Relaxed structures: SnSi3

A uniaxial stress strained SnSi3 along [0001]. Positive strain is tensile. The atoms and the rest of the lattice relaxed, so that the only stress is the imposed one.

SnSi3 (P-6m2), relaxed in r2SCAN (VASP):
{"group": "P-6m2", "cell": {"a": 4.024, "c": 13.37}, "sites": [["Si", "2h", "1/3", "2/3", 0.0891], ["Si", "2h", "1/3", "2/3", 0.4126], ["Si", "2i", "2/3", "1/3", 0.1431], ["Sn", "2i", "2/3", "1/3", 0.338]]}

SnSi3 (P-6m2), relaxed in PBEsol (VASP):
{"group": "P-6m2", "cell": {"a": 4.012, "c": 13.325}, "sites": [["Si", "2h", "1/3", "2/3", 0.0891], ["Si", "2h", "1/3", "2/3", 0.4125], ["Si", "2i", "2/3", "1/3", 0.1413], ["Sn", "2i", "2/3", "1/3", 0.3362]]}

SnSi3 (P-6m2), relaxed in mBEEF (VASP):
{"group": "P-6m2", "cell": {"a": 4.016, "c": 13.336}, "sites": [["Si", "2h", "1/3", "2/3", 0.0891], ["Si", "2h", "1/3", "2/3", 0.4126], ["Si", "2i", "2/3", "1/3", 0.1432], ["Sn", "2i", "2/3", "1/3", 0.3384]]}

SnSi3 (P-6m2), -0.5% uniaxial strain along [0001], relaxed in r2SCAN (VASP):
{"group": "P-6m2", "cell": {"a": 4.027, "c": 13.304}, "sites": [["Si", "2h", "1/3", "2/3", 0.0893], ["Si", "2h", "1/3", "2/3", 0.4124], ["Si", "2i", "2/3", "1/3", 0.1429], ["Sn", "2i", "2/3", "1/3", 0.3381]]}

SnSi3 (P-6m2), -0.5% uniaxial strain along [0001], relaxed in PBEsol (VASP):
{"group": "P-6m2", "cell": {"a": 4.016, "c": 13.259}, "sites": [["Si", "2h", "1/3", "2/3", 0.0894], ["Si", "2h", "1/3", "2/3", 0.4123], ["Si", "2i", "2/3", "1/3", 0.1411], ["Sn", "2i", "2/3", "1/3", 0.3363]]}

SnSi3 (P-6m2), -0.5% uniaxial strain along [0001], relaxed in mBEEF (VASP):
{"group": "P-6m2", "cell": {"a": 4.018, "c": 13.271}, "sites": [["Si", "2h", "1/3", "2/3", 0.0893], ["Si", "2h", "1/3", "2/3", 0.4123], ["Si", "2i", "2/3", "1/3", 0.143], ["Sn", "2i", "2/3", "1/3", 0.3384]]}

SnSi3 (P-6m2), +0.5% uniaxial strain along [0001], relaxed in r2SCAN (VASP):
{"group": "P-6m2", "cell": {"a": 4.021, "c": 13.438}, "sites": [["Si", "2h", "1/3", "2/3", 0.0889], ["Si", "2h", "1/3", "2/3", 0.4128], ["Si", "2i", "2/3", "1/3", 0.1432], ["Sn", "2i", "2/3", "1/3", 0.3378]]}

SnSi3 (P-6m2), +0.5% uniaxial strain along [0001], relaxed in PBEsol (VASP):
{"group": "P-6m2", "cell": {"a": 4.008, "c": 13.392}, "sites": [["Si", "2h", "1/3", "2/3", 0.0889], ["Si", "2h", "1/3", "2/3", 0.4128], ["Si", "2i", "2/3", "1/3", 0.1416], ["Sn", "2i", "2/3", "1/3", 0.3361]]}

SnSi3 (P-6m2), +0.5% uniaxial strain along [0001], relaxed in mBEEF (VASP):
{"group": "P-6m2", "cell": {"a": 4.013, "c": 13.404}, "sites": [["Si", "2h", "1/3", "2/3", 0.0889], ["Si", "2h", "1/3", "2/3", 0.4128], ["Si", "2i", "2/3", "1/3", 0.1435], ["Sn", "2i", "2/3", "1/3", 0.3384]]}

SnSi3 (P-6m2), +1% uniaxial strain along [0001], relaxed in r2SCAN (VASP):
{"group": "P-6m2", "cell": {"a": 4.018, "c": 13.505}, "sites": [["Si", "2h", "1/3", "2/3", 0.0887], ["Si", "2h", "1/3", "2/3", 0.413], ["Si", "2i", "2/3", "1/3", 0.1434], ["Sn", "2i", "2/3", "1/3", 0.3377]]}

SnSi3 (P-6m2), +1% uniaxial strain along [0001], relaxed in PBEsol (VASP):
{"group": "P-6m2", "cell": {"a": 4.005, "c": 13.459}, "sites": [["Si", "2h", "1/3", "2/3", 0.0887], ["Si", "2h", "1/3", "2/3", 0.413], ["Si", "2i", "2/3", "1/3", 0.1418], ["Sn", "2i", "2/3", "1/3", 0.336]]}

SnSi3 (P-6m2), +1% uniaxial strain along [0001], relaxed in mBEEF (VASP):
{"group": "P-6m2", "cell": {"a": 4.01, "c": 13.471}, "sites": [["Si", "2h", "1/3", "2/3", 0.0888], ["Si", "2h", "1/3", "2/3", 0.413], ["Si", "2i", "2/3", "1/3", 0.1437], ["Sn", "2i", "2/3", "1/3", 0.3384]]}

SnSi3 (P-6m2), +1% uniaxial strain along [0001], other dimensions held, relaxed in r2SCAN (VASP):
{"group": "P-6m2", "cell": {"a": 4.024, "c": 13.505}, "sites": [["Si", "2h", "1/3", "2/3", 0.0888], ["Si", "2h", "1/3", "2/3", 0.4129], ["Si", "2i", "2/3", "1/3", 0.1434], ["Sn", "2i", "2/3", "1/3", 0.3379]]}

SnSi3 (P-6m2), +1% uniaxial strain along [0001], other dimensions held, relaxed in PBEsol (VASP):
{"group": "P-6m2", "cell": {"a": 4.012, "c": 13.459}, "sites": [["Si", "2h", "1/3", "2/3", 0.0887], ["Si", "2h", "1/3", "2/3", 0.4129], ["Si", "2i", "2/3", "1/3", 0.1418], ["Sn", "2i", "2/3", "1/3", 0.3362]]}

SnSi3 (P-6m2), +1% uniaxial strain along [0001], other dimensions held, relaxed in mBEEF (VASP):
{"group": "P-6m2", "cell": {"a": 4.016, "c": 13.471}, "sites": [["Si", "2h", "1/3", "2/3", 0.0888], ["Si", "2h", "1/3", "2/3", 0.4129], ["Si", "2i", "2/3", "1/3", 0.1437], ["Sn", "2i", "2/3", "1/3", 0.3384]]}
